Relaxed structures: BaSn3S4

In BaSn3S4, one Sn atom in 12 (site 3 of 3) was replaced by Al or In. All runs used one cell of 32 atoms, in which the atoms and the lattice relaxed.

BaSn3S4 (Pm), relaxed in r2SCAN:
{"group": "Pm", "cell": {"a": 4.561, "b": 4.094, "c": 11.595, "beta": 91.62}, "sites": [["Ba", "1b", 0.6199, 0.5, 0.3932], ["S", "1a", 0.1147, 0, 0.3334], ["S", "1a", 0.4532, 0, 0.8523], ["S", "1b", 0.5276, 0.5, 0.1183], ["S", "1b", 0.9823, 0.5, 0.6451], ["Sn", "1a", 0.1557, 0, 0.1142], ["Sn", "1a", 0.3399, 0, 0.6374], ["Sn", "1b", 0.8068, 0.5, 0.9062]]}

BaSn3S4 (Pm), relaxed in PBEsol:
{"group": "Pm", "cell": {"a": 4.354, "b": 4.099, "c": 11.429, "beta": 91.22}, "sites": [["Ba", "1b", 0.6031, 0.5, 0.3937], ["S", "1a", 0.1003, 0, 0.336], ["S", "1a", 0.4542, 0, 0.8551], ["S", "1b", 0.5376, 0.5, 0.1185], ["S", "1b", 0.9702, 0.5, 0.6446], ["Sn", "1a", 0.1453, 0, 0.1135], ["Sn", "1a", 0.3519, 0, 0.6375], ["Sn", "1b", 0.8374, 0.5, 0.901]]}

Al substituting for Sn (site 3 of 3) in BaSn3S4 (Pm), 1 in 12, relaxed in r2SCAN:
32
Lattice="9.1283 0 -0.1204 4.5642 -8.1094 -0.0602 -4.2987 0 -11.5117" pbc="T T T"
Sn 5.628 -1.876 -10.786
Sn 1.064 -6.233 -10.726
Sn 5.62 -6.072 -10.399
Sn 1.055 -2.037 -10.339
S 7.242 -4.046 -9.975
S 2.677 -4.064 -9.915
S -1.794 0 -9.867
S 2.663 0 -9.803
S 4.838 -6.074 -7.562
S 9.358 -6.099 -7.538
Sn 7.725 -4.068 -7.509
S 0.274 -2.035 -7.502
S 4.794 -2.01 -7.478
Sn 3.16 -4.042 -7.449
Sn -1.385 0 -7.392
Sn 3.172 0 -7.337
Ba 1.87 -6.081 -4.568
Ba 6.442 -6.084 -4.637
Ba 1.877 -2.025 -4.577
Ba 6.434 -2.028 -4.628
S 8.731 -4.055 -3.953
S 4.167 -4.055 -3.893
S 4.172 0 -3.888
S -0.375 0 -3.692
Al 8.129 0 -1.636
S 11.405 -6.207 -1.482
S 6.793 -6.052 -1.476
Sn 3.925 -4.096 -1.352
Sn 8.489 -4.013 -1.412
S 2.229 -2.057 -1.416
S 6.841 -1.902 -1.422
Sn 3.953 0 -1.348

Al substituting for Sn (site 3 of 3) in BaSn3S4 (Pm), 1 in 12, relaxed in PBEsol:
32
Lattice="8.7328 0 -0.0819 4.3664 -8.1073 -0.0409 -4.159 0 -11.3607" pbc="T T T"
Sn 5.21 -1.898 -10.48
Sn 0.844 -6.209 -10.439
Sn 5.234 -6.071 -10.237
Sn 0.868 -2.036 -10.196
S 2.532 -4.073 -9.797
S 6.898 -4.035 -9.838
S -1.755 0 -9.742
S 2.529 0 -9.718
S 4.633 -6.071 -7.398
S 9.012 -6.1 -7.429
Sn 7.324 -4.077 -7.368
S 0.266 -2.036 -7.357
S 4.646 -2.007 -7.388
Sn 2.957 -4.03 -7.327
Sn -1.42 0 -7.268
Sn 2.986 0 -7.246
Ba 1.841 -6.081 -4.507
Ba 6.194 -6.086 -4.548
Ba 1.828 -2.021 -4.507
Ba 6.207 -2.026 -4.548
S 8.387 -4.067 -3.89
S 4.02 -4.04 -3.849
S 4.025 0 -3.844
S -0.335 0 -3.659
Al 7.829 0 -1.542
S 10.88 -6.196 -1.407
S 6.412 -6.061 -1.422
S 2.045 -2.047 -1.381
S 6.514 -1.911 -1.366
Sn 3.784 -4.063 -1.307
Sn 8.15 -4.044 -1.348
Sn 3.763 0 -1.302

In substituting for Sn (site 3 of 3) in BaSn3S4 (Pm), 1 in 12, relaxed in r2SCAN:
32
Lattice="9.1498 0 -0.1222 4.5749 -8.1342 -0.0611 -4.3066 0 -11.5275" pbc="T T T"
Sn 5.703 -1.976 -10.667
Sn 1.128 -6.158 -10.606
Sn 5.69 -6.086 -10.551
Sn 1.115 -2.048 -10.49
S 7.289 -4.042 -9.976
S 2.715 -4.092 -9.915
S -1.817 0 -9.853
S 2.703 0 -9.887
S 9.394 -6.103 -7.601
S 4.844 -6.097 -7.543
Sn 7.763 -4.066 -7.492
S 0.269 -2.037 -7.482
S 4.819 -2.032 -7.54
Sn 3.188 -4.068 -7.431
Sn -1.359 0 -7.356
Sn 3.187 0 -7.406
Ba 1.843 -6.1 -4.575
Ba 6.41 -6.105 -4.644
Ba 1.835 -2.029 -4.583
Ba 6.418 -2.035 -4.636
S 8.714 -4.069 -3.965
S 4.139 -4.065 -3.904
S -0.422 0 -3.865
S 4.144 0 -3.904
S 6.787 -6.106 -1.458
S 11.343 -6.07 -1.489
Sn 3.899 -4.076 -1.367
Sn 8.474 -4.058 -1.429
S 6.768 -2.064 -1.428
S 2.212 -2.028 -1.396
Sn 3.933 0 -1.367
In 8.411 0 -1.443

In substituting for Sn (site 3 of 3) in BaSn3S4 (Pm), 1 in 12, relaxed in PBEsol:
32
Lattice="8.7256 0 -0.0706 4.3628 -8.1508 -0.0353 -4.1704 0 -11.4099" pbc="T T T"
Sn 5.224 -2.003 -10.372
Sn 0.862 -6.148 -10.337
Sn 5.256 -6.11 -10.345
Sn 0.894 -2.041 -10.31
S 2.542 -4.093 -9.807
S 6.905 -4.058 -9.842
S -1.808 0 -9.757
S 2.558 0 -9.796
S 4.639 -6.109 -7.421
S 8.985 -6.114 -7.449
Sn 7.319 -4.072 -7.361
S 0.276 -2.042 -7.385
S 4.622 -2.036 -7.414
Sn 2.957 -4.078 -7.325
Sn -1.381 0 -7.266
Sn 2.953 0 -7.312
Ba 6.165 -6.113 -4.565
Ba 6.158 -2.041 -4.551
Ba 1.795 -6.109 -4.515
Ba 1.803 -2.038 -4.53
S 3.984 -4.077 -3.863
S 8.347 -4.074 -3.898
S -0.371 0 -3.919
S 3.986 0 -3.849
In 8.108 0 -1.456
S 6.365 -6.131 -1.4
S 10.801 -6.095 -1.409
Sn 8.106 -4.089 -1.359
S 6.439 -2.056 -1.373
S 2.002 -2.02 -1.365
Sn 3.743 -4.062 -1.324
Sn 3.728 0 -1.305
